Relaxed structures: WSbBi

In WSbBi, every Sb atom was replaced by P or As. Each began in the structure of WSbBi, and the atoms and the lattice relaxed within its symmetry.

WAsBi (Pmn21), held on the lattice of WSbBi, relaxed in PBE (doubtful: the cells may differ in a second way, such as a distortion that only some of them made, so their differences needn't come from the stated change):
{"group": "Pmn2_1", "cell": {"a": 3.35, "b": 7.178, "c": 6.388}, "sites": [["As", "2a", 0, 0.4652, 0.2847], ["Bi", "2a", 0, 0.0348, 0.7202], ["W", "2a", 0, 0.7093, 0.9951]]}
